Relaxed structures: MgZn2O3

In MgZn2O3, one Zn atom in 12 (site 1 of 4) was replaced by Mn, Ni or Cu. All runs used one cell of 36 atoms, in which the atoms and the lattice relaxed.

Mn substituting for Zn (site 1 of 4) in MgZn2O3 (P3m1), 1 in 12, spin-polarized, relaxed in PBEsol (VASP):
{"group": "P31m", "cell": {"a": 5.647, "c": 15.555}, "sites": [["Mg", "1a", 0, 0, 0.5021], ["Mg", "2b", "1/3", "2/3", 0.5012], ["Mg", "3c", 0, 0.666, 0.6674], ["Mn", "1a", 0, 0, 0.8337], ["O", "1a", 0, 0, 0.0383], ["O", "1a", 0, 0, 0.3744], ["O", "1a", 0, 0, 0.7031], ["O", "2b", "1/3", "2/3", 0.0399], ["O", "2b", "1/3", "2/3", 0.3737], ["O", "2b", "1/3", "2/3", 0.7042], ["O", "3c", 0, 0.6597, 0.8727], ["O", "3c", 0, 0.666, 0.5402], ["O", "3c", 0, 0.6673, 0.2062], ["Zn", "1a", 0, 0, 0.1666], ["Zn", "2b", "1/3", "2/3", 0.1678], ["Zn", "2b", "1/3", "2/3", 0.8317], ["Zn", "3c", 0, 0.6648, 0.0007], ["Zn", "3c", 0, 0.6672, 0.3339]]}

Ni substituting for Zn (site 1 of 4) in MgZn2O3 (P3m1), 1 in 12, spin-polarized, relaxed in PBEsol (VASP):
{"group": "P31m", "cell": {"a": 5.641, "c": 15.467}, "sites": [["Mg", "1a", 0, 0, 0.5018], ["Mg", "2b", "1/3", "2/3", 0.5031], ["Mg", "3c", 0, 0.6671, 0.6696], ["Ni", "1a", 0, 0, 0.8327], ["O", "1a", 0, 0, 0.0382], ["O", "1a", 0, 0, 0.3737], ["O", "1a", 0, 0, 0.7076], ["O", "2b", "1/3", "2/3", 0.0374], ["O", "2b", "1/3", "2/3", 0.3748], ["O", "2b", "1/3", "2/3", 0.7045], ["O", "3c", 0, 0.6662, 0.2055], ["O", "3c", 0, 0.6679, 0.5418], ["O", "3c", 0, 0.6697, 0.8698], ["Zn", "1a", 0, 0, 0.1672], ["Zn", "2b", "1/3", "2/3", 0.1665], ["Zn", "2b", "1/3", "2/3", 0.8322], ["Zn", "3c", 0, 0.666, 0.334], ["Zn", "3c", 0, 0.6674, 0.9993]]}

Cu substituting for Zn (site 1 of 4) in MgZn2O3 (P3m1), 1 in 12, spin-polarized, relaxed in PBEsol (VASP):
{"group": "P31m", "cell": {"a": 5.64, "c": 15.475}, "sites": [["Cu", "1a", 0, 0, 0.8322], ["Mg", "1a", 0, 0, 0.5026], ["Mg", "2b", "1/3", "2/3", 0.5028], ["Mg", "3c", 0, 0.6668, 0.6693], ["O", "1a", 0, 0, 0.0388], ["O", "1a", 0, 0, 0.3742], ["O", "1a", 0, 0, 0.7045], ["O", "2b", "1/3", "2/3", 0.038], ["O", "2b", "1/3", "2/3", 0.3744], ["O", "2b", "1/3", "2/3", 0.7045], ["O", "3c", 0, 0.6651, 0.8706], ["O", "3c", 0, 0.6664, 0.2059], ["O", "3c", 0, 0.6669, 0.5412], ["Zn", "1a", 0, 0, 0.1673], ["Zn", "2b", "1/3", "2/3", 0.1667], ["Zn", "2b", "1/3", "2/3", 0.8322], ["Zn", "3c", 0, 0.6665, 0.3343], ["Zn", "3c", 0, 0.6676, 0.9991]]}
